Relaxed structures: InGaPAs

Films of InGaPAs with (11-20) faces were cut to different thicknesses. Each has the bulk's composition, and bare surfaces. Indices refer to the conventional cell of the ordered crystal (R3m). The in-plane lattice was held at the bulk's, and all atoms relaxed.

The (11-20) surface of InGaPAs (R3m), 10.4 Å film, relaxed in PBE:
20
Lattice="7.1687 -0.0008 0 -2.3905 6.761 0 0 0 21.2801" pbc="T T F"
P 3.656 2.632 6.228
As -1.361 5.89 6.328
In 3.38 0.199 6.892
Ga 5.683 3.519 6.993
In 2.54 3.332 8.47
Ga -2.321 6.651 8.52
As 0.023 2.415 8.599
P 2.584 5.891 8.552
P 3.736 2.529 10.64
Ga -1.165 3.305 10.64
As -1.211 5.831 10.64
In 1.326 6.714 10.64
As 0.023 2.415 12.681
P 2.584 5.891 12.728
In 2.54 3.332 12.81
Ga -2.321 6.651 12.76
Ga 5.683 3.519 14.287
In 3.38 0.199 14.389
As -1.361 5.89 14.952
P 3.656 2.632 15.052

The (11-20) surface of InGaPAs (R3m), 12.4 Å film, relaxed in PBE:
24
Lattice="7.1687 -0.0008 0 -2.3905 6.761 0 0 0 23.3502" pbc="T T F"
P 3.658 2.632 6.203
As -1.369 5.897 6.336
In 3.371 0.21 6.911
Ga 5.671 3.524 7.004
In 2.514 3.352 8.418
Ga -2.346 6.667 8.513
As 0.007 2.428 8.621
P 2.562 5.904 8.587
P 3.738 2.527 10.565
As -1.218 5.835 10.621
Ga 5.992 3.313 10.681
In 1.31 6.723 10.701
In 2.505 3.342 12.649
As -0.023 2.454 12.729
Ga 4.797 6.693 12.669
P 2.543 5.908 12.785
As -1.189 5.809 14.73
P 3.757 2.524 14.763
Ga -1.151 3.286 14.838
In 1.319 6.733 14.932
Ga 6.866 0.144 16.347
In 2.176 3.591 16.439
As -0.173 2.517 17.014
P 2.462 6.013 17.147
